Relaxed structures: In2Al3PAs4

One point defect at a time was put into In2Al3PAs4: In-on-Al antisite (next to 4 As); Al vacancy (next to 2 As and 2 P); As interstitial. The perfect cell has 30 atoms. Its lattice was held, and the atoms relaxed.

In2Al3PAs4 (I-4m2), relaxed in r2SCAN:
{"group": "I-4m2", "cell": {"a": 4.1, "c": 29.061}, "sites": [["Al", "2a", 0, 0, 0], ["Al", "4e", 0, 0, 0.2055], ["As", "4f", 0, 0.5, 0.0471], ["As", "4f", 0, 0.5, 0.6585], ["In", "4e", 0, 0, 0.3971], ["P", "2c", 0, 0.5, 0.25]]}

A neutral In-on-Al antisite (next to 4 As) in In2Al3PAs4 (I-4m2), 30-atom cell, relaxed in r2SCAN:
{"group": "F222", "cell": {"a": 5.798, "b": 17.393, "c": 29.061}, "sites": [["Al", "8f", 0, 0.1687, 0.5], ["Al", "8g", 0, 0, 0.2059], ["Al", "16k", 0.0001, 0.1663, 0.294], ["As", "8h", 0.25, 0.25, 0.0474], ["As", "8h", 0.25, 0.25, 0.66], ["As", "16k", 0.2357, 0.088, 0.5502], ["As", "16k", 0.2476, 0.0837, 0.1593], ["In", "4a", 0, 0, 0], ["In", "8g", 0, 0, 0.395], ["In", "16k", 0.0003, 0.1683, 0.104], ["P", "4c", 0.25, 0.25, 0.25], ["P", "8i", 0.25, 0.0828, 0.75]]}

A neutral In-on-Al antisite (next to 4 As) in In2Al3PAs4 (I-4m2), 30-atom cell, relaxed in PBEsol:
{"group": "F222", "cell": {"a": 5.792, "b": 17.375, "c": 28.938}, "sites": [["Al", "8h", 0.25, 0.25, 0.544], ["Al", "8i", 0.25, 0.0814, 0.25], ["Al", "16k", 0.2498, 0.0837, 0.0438], ["As", "8g", 0, 0, 0.2024], ["As", "8g", 0, 0, 0.4099], ["As", "16k", 0.0025, 0.1662, 0.9093], ["As", "16k", 0.0138, 0.1622, 0.3003], ["In", "4d", 0.25, 0.25, 0.75], ["In", "8h", 0.25, 0.25, 0.1449], ["In", "16k", 0.2498, 0.0817, 0.854], ["P", "4a", 0, 0, 0], ["P", "8f", 0, 0.1672, 0.5]]}

A neutral Al vacancy (next to 2 As and 2 P) in In2Al3PAs4 (I-4m2), 30-atom cell, relaxed in r2SCAN:
29
Lattice="4.0995 4.0995 0 8.1991 -4.0995 0 -2.0498 -2.0498 -14.5307" pbc="T T T"
As 4.101 -2.058 -13.158
As -0.002 -2.041 -13.158
As 8.199 -2.05 -13.146
In 4.089 -4.099 -11.504
In 0.01 0 -11.504
In 4.1 0 -11.521
As 6.149 -4.1 -9.892
As 2.057 -0.013 -9.875
As 6.142 0.013 -9.875
Al 6.13 -2.037 -8.493
Al 2.069 2.037 -8.493
Al 2.05 -2.05 -8.426
P 8.199 -2.05 -7.26
P 4.115 -2.149 -7.221
P 4.084 2.149 -7.221
Al 8.215 -4.066 -5.949
Al 8.183 -0.033 -5.949
As 2.172 0.012 -4.763
As 6.027 -0.012 -4.763
As 10.249 0 -4.561
In 6.149 2.05 -3.137
In 6.131 -1.975 -3.041
In 2.068 1.975 -3.041
As 4.076 -2.055 -1.401
As 8.199 -2.05 -1.393
As 4.123 2.055 -1.401
Al 4.1 0 -0.02
Al 8.206 0 -0.011
Al 12.291 0 -0.011

A neutral Al vacancy (next to 2 As and 2 P) in In2Al3PAs4 (I-4m2), 30-atom cell, relaxed in PBEsol:
29
Lattice="4.0953 4.0953 0 8.1905 -4.0953 0 -2.0476 -2.0476 -14.4689" pbc="T T T"
As 4.102 -2.057 -13.095
As -0.007 -2.038 -13.095
As 8.191 -2.048 -13.083
In 4.095 0 -11.453
In 4.092 -4.096 -11.439
In 0.004 0 -11.439
As 6.143 -4.095 -9.812
As 2.049 -0.025 -9.806
As 6.142 0.025 -9.806
Al 6.109 -2.026 -8.418
Al 2.082 2.026 -8.418
Al 2.048 -2.048 -8.327
P 8.191 -2.048 -7.211
P 4.113 -2.064 -7.094
P 4.078 2.064 -7.094
Al 0.036 0.02 -5.905
Al 8.154 -0.02 -5.905
As 2.298 0.004 -4.87
As 5.893 -0.004 -4.87
As 10.238 0 -4.541
In 6.143 2.048 -3.185
In 6.119 -1.927 -3.07
In 2.071 1.927 -3.07
As 4.061 -2.05 -1.431
As 8.191 -2.048 -1.428
As 4.129 2.05 -1.431
Al 8.177 -4.094 -0.028
Al 4.095 0 -0.03
Al 8.204 -0.001 -0.028

A neutral As interstitial in In2Al3PAs4 (I-4m2), 30-atom cell, relaxed in r2SCAN:
31
Lattice="4.0995 4.0995 0 8.1991 -4.0995 0 -2.0498 -2.0498 -14.5307" pbc="T T T"
Al 6.134 -6.069 -14.49
Al 2.041 -1.97 -14.488
Al 6.155 -2.005 -14.481
As 4.085 -2.045 -13.175
As -0.012 -2.005 -13.148
As 8.197 -1.997 -13.124
In 3.997 -0.014 -11.615
In 8.195 -4.06 -11.539
In 4.051 -4.046 -11.507
As 6.016 -0.046 -10.018
As 6.146 -4.092 -9.946
As 2.035 0.016 -9.909
Al 1.76 -2.082 -8.657
Al 6.303 -2.043 -8.589
Al 10.256 -2.028 -8.557
P 3.746 -2.844 -7.808
P 8.307 -2.123 -7.269
P 4.007 2.242 -7.224
As 5.005 -1.43 -6.619
Al 8.119 -0.145 -5.96
Al 8.182 -4.004 -5.911
Al 4.089 0.513 -5.663
As 6.093 -3.971 -4.594
As 1.995 0.137 -4.487
As 6.222 0.258 -4.401
In 6.128 -1.916 -2.958
In 10.225 -1.88 -2.916
In 6.226 2.269 -2.787
As 4.167 -1.974 -1.251
As 8.175 -1.978 -1.327
As 4.085 2.136 -1.313

A neutral As interstitial in In2Al3PAs4 (I-4m2), 30-atom cell, relaxed in PBEsol:
31
Lattice="4.0953 4.0953 0 8.1905 -4.0953 0 -2.0476 -2.0476 -14.4689" pbc="T T T"
Al 6.124 -6.059 -14.431
Al 2.042 -1.964 -14.425
Al 6.147 -2.004 -14.42
As 4.082 -2.052 -13.109
As -0.012 -2.007 -13.095
As 8.187 -1.992 -13.063
In 3.997 -0.015 -11.568
In 8.186 -4.061 -11.498
In 4.034 -4.051 -11.443
As 5.998 -0.038 -9.956
As 6.142 -4.086 -9.911
As 2.031 0.023 -9.878
Al 1.779 -2.063 -8.611
Al 6.275 -2.044 -8.547
Al 10.25 -2.023 -8.527
P 3.801 -2.854 -7.845
P 8.292 -2.127 -7.249
P 4.009 2.222 -7.194
As 5.034 -1.511 -6.48
Al 8.075 -0.143 -5.96
Al 8.158 -4.009 -5.888
Al 4.075 0.488 -5.635
As 6.061 -3.948 -4.591
As 1.973 0.145 -4.463
As 6.213 0.296 -4.379
In 6.131 -1.892 -2.96
In 10.216 -1.86 -2.915
In 6.225 2.293 -2.754
As 8.169 -1.975 -1.332
As 4.076 2.136 -1.312
As 4.181 -1.969 -1.247
